Relaxed structures: NbHf3O8

A uniaxial stress strained NbHf3O8 along [010]. Positive strain is tensile. Indices refer to the conventional cell of the ordered crystal (P2/m). On the tetragonal axes of the simpler crystal in which Hf and Nb aren't told apart, [010] is of the type <001>. The atoms and the rest of the lattice relaxed, so that the only stress is the imposed one.

NbHf3O8 (P2/m), relaxed in r2SCAN (VASP):
{"group": "P2/m", "cell": {"a": 4.833, "b": 3.164, "c": 9.64, "beta": 90.48}, "sites": [["Hf", "1f", 0, 0.5, 0.5], ["Hf", "2m", 0.4983, 0, 0.2493], ["Nb", "1b", 0, 0.5, 0], ["O", "2m", 0.1917, 0, 0.4007], ["O", "2m", 0.199, 0, 0.9005], ["O", "2n", 0.298, 0.5, 0.1495], ["O", "2n", 0.3101, 0.5, 0.6516]]}

NbHf3O8 (P2/m), +1% uniaxial strain along [010], relaxed in r2SCAN (VASP):
{"group": "P2/m", "cell": {"a": 4.817, "b": 3.195, "c": 9.608, "beta": 90.47}, "sites": [["Hf", "1f", 0, 0.5, 0.5], ["Hf", "2m", 0.4985, 0, 0.2492], ["Nb", "1b", 0, 0.5, 0], ["O", "2m", 0.1911, 0, 0.401], ["O", "2m", 0.1982, 0, 0.9008], ["O", "2n", 0.2986, 0.5, 0.1498], ["O", "2n", 0.3108, 0.5, 0.6518]]}

NbHf3O8 (P2/m), +1% uniaxial strain along [010], relaxed in PBE (VASP):
{"group": "P2/m", "cell": {"a": 4.859, "b": 3.21, "c": 9.692, "beta": 90.49}, "sites": [["Hf", "1f", 0, 0.5, 0.5], ["Hf", "2m", 0.4984, 0, 0.2489], ["Nb", "1b", 0, 0.5, 0], ["O", "2m", 0.1915, 0, 0.4011], ["O", "2m", 0.1976, 0, 0.9011], ["O", "2n", 0.2982, 0.5, 0.1494], ["O", "2n", 0.3106, 0.5, 0.6523]]}

NbHf3O8 (P2/m), +2% uniaxial strain along [010], relaxed in r2SCAN (VASP):
{"group": "P2/m", "cell": {"a": 4.801, "b": 3.227, "c": 9.577, "beta": 90.46}, "sites": [["Hf", "1f", 0, 0.5, 0.5], ["Hf", "2m", 0.4987, 0, 0.2492], ["Nb", "1b", 0, 0.5, 0], ["O", "2m", 0.1904, 0, 0.4012], ["O", "2m", 0.1975, 0, 0.901], ["O", "2n", 0.2989, 0.5, 0.15], ["O", "2n", 0.3116, 0.5, 0.652]]}

NbHf3O8 (P2/m), +2% uniaxial strain along [010], relaxed in PBE (VASP):
{"group": "P2/m", "cell": {"a": 4.843, "b": 3.241, "c": 9.66, "beta": 90.47}, "sites": [["Hf", "1f", 0, 0.5, 0.5], ["Hf", "2m", 0.4986, 0, 0.2489], ["Nb", "1b", 0, 0.5, 0], ["O", "2m", 0.1909, 0, 0.4013], ["O", "2m", 0.1967, 0, 0.9015], ["O", "2n", 0.2988, 0.5, 0.1496], ["O", "2n", 0.3112, 0.5, 0.6525]]}

NbHf3O8 (P2/m), +3% uniaxial strain along [010], relaxed in r2SCAN (VASP):
{"group": "P2/m", "cell": {"a": 4.785, "b": 3.259, "c": 9.546, "beta": 90.46}, "sites": [["Hf", "1f", 0, 0.5, 0.5], ["Hf", "2m", 0.499, 0, 0.2492], ["Nb", "1b", 0, 0.5, 0], ["O", "2m", 0.1897, 0, 0.4013], ["O", "2m", 0.1969, 0, 0.9012], ["O", "2n", 0.2991, 0.5, 0.1502], ["O", "2n", 0.3125, 0.5, 0.6522]]}

NbHf3O8 (P2/m), +3% uniaxial strain along [010], relaxed in PBE (VASP):
{"group": "P2/m", "cell": {"a": 4.826, "b": 3.273, "c": 9.628, "beta": 90.45}, "sites": [["Hf", "1f", 0, 0.5, 0.5], ["Hf", "2m", 0.4989, 0, 0.2489], ["Nb", "1b", 0, 0.5, 0], ["O", "2m", 0.1904, 0, 0.4015], ["O", "2m", 0.1958, 0, 0.9018], ["O", "2n", 0.2993, 0.5, 0.1499], ["O", "2n", 0.3119, 0.5, 0.6527]]}

NbHf3O8 (P2/m), +3% uniaxial strain along [010], other dimensions held, relaxed in r2SCAN (VASP):
{"group": "P2/m", "cell": {"a": 4.833, "b": 3.259, "c": 9.641, "beta": 90.49}, "sites": [["Hf", "1f", 0, 0.5, 0.5], ["Hf", "2m", 0.499, 0, 0.2491], ["Nb", "1b", 0, 0.5, 0], ["O", "2m", 0.1903, 0, 0.4017], ["O", "2m", 0.1979, 0, 0.9013], ["O", "2n", 0.2984, 0.5, 0.1503], ["O", "2n", 0.3119, 0.5, 0.6526]]}

NbHf3O8 (P2/m), +3% uniaxial strain along [010], other dimensions held, relaxed in PBE (VASP):
{"group": "P2/m", "cell": {"a": 4.875, "b": 3.273, "c": 9.724, "beta": 90.51}, "sites": [["Hf", "1f", 0, 0.5, 0.5], ["Hf", "2m", 0.4988, 0, 0.2488], ["Nb", "1b", 0, 0.5, 0], ["O", "2m", 0.1908, 0, 0.4018], ["O", "2m", 0.1966, 0, 0.9018], ["O", "2n", 0.2988, 0.5, 0.1499], ["O", "2n", 0.3115, 0.5, 0.6531]]}
